Relaxed structures: TiTaCN

One point defect at a time was put into TiTaCN: N-on-C antisite; Ti vacancy; Ta vacancy. The perfect cell has 28 atoms. Its lattice was held, and the atoms relaxed.

A neutral N-on-C antisite in TiTaCN (R3m), 28-atom cell, relaxed in r2SCAN:
{"group": "R3", "cell": {"a": 8.151, "c": 15.183}, "sites": [["C", "9b", 0.0484, 0.2389, 0.8117], ["C", "9b", 0.1427, 0.7152, 0.145], ["N", "3a", 0, 0, 0.1439], ["N", "3a", 0, 0, 0.6423], ["N", "9b", 0.0461, 0.2376, 0.3088], ["N", "9b", 0.1426, 0.7134, 0.6425], ["Ta", "3a", 0, 0, 0.3967], ["Ta", "9b", 0.0482, 0.2426, 0.0622], ["Ta", "9b", 0.1436, 0.7149, 0.3961], ["Ti", "3a", 0, 0, 0.8878], ["Ti", "9b", 0.0489, 0.2382, 0.5549], ["Ti", "9b", 0.1403, 0.7146, 0.8885]]}

A neutral N-on-C antisite in TiTaCN (R3m), 28-atom cell, relaxed in PBEsol:
{"group": "R3", "cell": {"a": 8.107, "c": 15.067}, "sites": [["C", "9b", 0.0481, 0.2386, 0.812], ["C", "9b", 0.1429, 0.715, 0.1453], ["N", "3a", 0, 0, 0.1449], ["N", "3a", 0, 0, 0.6417], ["N", "9b", 0.0461, 0.2376, 0.3084], ["N", "9b", 0.1422, 0.7133, 0.6417], ["Ta", "3a", 0, 0, 0.396], ["Ta", "9b", 0.0478, 0.2409, 0.0619], ["Ta", "9b", 0.1434, 0.7149, 0.3956], ["Ti", "3a", 0, 0, 0.8887], ["Ti", "9b", 0.0485, 0.2382, 0.5557], ["Ti", "9b", 0.1409, 0.7145, 0.889]]}

A neutral Ti vacancy in TiTaCN (R3m), 28-atom cell, relaxed in r2SCAN:
{"group": "R3", "cell": {"a": 8.151, "c": 15.183}, "sites": [["C", "3a", 0, 0, 0.0016], ["C", "9b", 0.0507, 0.2461, 0.6671], ["C", "9b", 0.1443, 0.7152, 0.0011], ["N", "3a", 0, 0, 0.4993], ["N", "9b", 0.0468, 0.237, 0.1669], ["N", "9b", 0.135, 0.7187, 0.5016], ["Ta", "3a", 0, 0, 0.2531], ["Ta", "9b", 0.0561, 0.2327, 0.9129], ["Ta", "9b", 0.1538, 0.7159, 0.2572], ["Ti", "9b", 0.0536, 0.2482, 0.4155], ["Ti", "9b", 0.1419, 0.7186, 0.7443]]}

A neutral Ti vacancy in TiTaCN (R3m), 28-atom cell, relaxed in PBEsol:
{"group": "R3", "cell": {"a": 8.107, "c": 15.067}, "sites": [["C", "3a", 0, 0, 0.0019], ["C", "9b", 0.0505, 0.2449, 0.6677], ["C", "9b", 0.1442, 0.7153, 0.0015], ["N", "3a", 0, 0, 0.4989], ["N", "9b", 0.0477, 0.2374, 0.1662], ["N", "9b", 0.1361, 0.7182, 0.5009], ["Ta", "3a", 0, 0, 0.2525], ["Ta", "9b", 0.0547, 0.2332, 0.913], ["Ta", "9b", 0.1525, 0.7161, 0.2564], ["Ti", "9b", 0.0525, 0.2464, 0.4158], ["Ti", "9b", 0.142, 0.718, 0.7453]]}

A neutral Ta vacancy in TiTaCN (R3m), 28-atom cell, relaxed in r2SCAN:
{"group": "R3", "cell": {"a": 8.151, "c": 15.183}, "sites": [["C", "3a", 0, 0, 0.1441], ["C", "9b", 0.0481, 0.2371, 0.8107], ["C", "9b", 0.139, 0.7158, 0.1446], ["N", "3a", 0, 0, 0.6416], ["N", "9b", 0.0504, 0.2502, 0.3065], ["N", "9b", 0.1417, 0.7122, 0.6422], ["Ta", "9b", 0.0538, 0.2469, 0.0635], ["Ta", "9b", 0.1374, 0.721, 0.3934], ["Ti", "3a", 0, 0, 0.8884], ["Ti", "9b", 0.0487, 0.2295, 0.5527], ["Ti", "9b", 0.1568, 0.7228, 0.8964]]}

A neutral Ta vacancy in TiTaCN (R3m), 28-atom cell, relaxed in PBEsol:
{"group": "R3", "cell": {"a": 8.107, "c": 15.067}, "sites": [["C", "3a", 0, 0, 0.1444], ["C", "9b", 0.0482, 0.2375, 0.8112], ["C", "9b", 0.1402, 0.7156, 0.1446], ["N", "3a", 0, 0, 0.6412], ["N", "9b", 0.05, 0.2481, 0.3065], ["N", "9b", 0.1424, 0.7132, 0.6416], ["Ta", "9b", 0.0533, 0.2461, 0.0628], ["Ta", "9b", 0.1384, 0.7203, 0.3932], ["Ti", "3a", 0, 0, 0.8893], ["Ti", "9b", 0.0493, 0.2307, 0.5536], ["Ti", "9b", 0.1554, 0.7214, 0.8964]]}
